Crystal record: NbW5 (Cmmm)

The starting structure is that of W (Im-3m), with 1/6 of the W replaced by Nb in one ordered arrangement.

How was it computed?
The geometry is from PBEsol (420 eV cutoff) under symmetry constraints. Values from the machine-learned potential PET-MAD-S 1.6 follow a separate relaxation.

Computing times, on virtual CPUs of a shared Intel Xeon (Granite Rapids) server
Method | k-points | One run
PBEsol | 15×15×3 | 71 s on 1 CPU
r2SCAN+SOC | 15×15×3 | 8.4 min on 2 CPUs
PET-MAD-S 1.6 | n/a | under 1 s on 1 CPU
One run is the wall time to compute the 6-atom cell from scratch, at fixed geometry with those k-points, plus any analysis of its bands, orbitals and charges, which differs between methods.

The density of states is a broadened average over interpolated bands, and can be 20% or more from the value at the Fermi level itself. The k-mesh alone can make changes of about 3% in the density of states, so its trend here is hardly resolved.

Where are the atoms?
The crystal is orthorhombic, Cmmm (No. 65), with a = 3.167 Å, b = 4.482 Å, c = 13.473 Å. Its sites are Nb 2b (0, 1/2, 0); W 4k (0, 0, 0.1712), 4l (0, 1/2, 0.3353), 2d (0, 0, 1/2).

What is known of its stability?
At 0 K, PBEsol finds no imaginary vibration at the zone centre.

What does the calculation predict?
Property | PBEsol | PET-MAD-S 1.6
Formation energy (eV/atom) | −0.032 | −0.019
Volume per atom (Å³) | 15.94 | 16.27
Bulk modulus (GPa) | 296 | 210
Density of states at E_F (states/eV per atom) | 0.42 | n/a
Shear modulus (GPa) | 138 | 108
Highest phonon at Γ (cm⁻¹) | 230 | 202

It has no band gap in PBEsol, and the states at the Fermi level are mainly W d.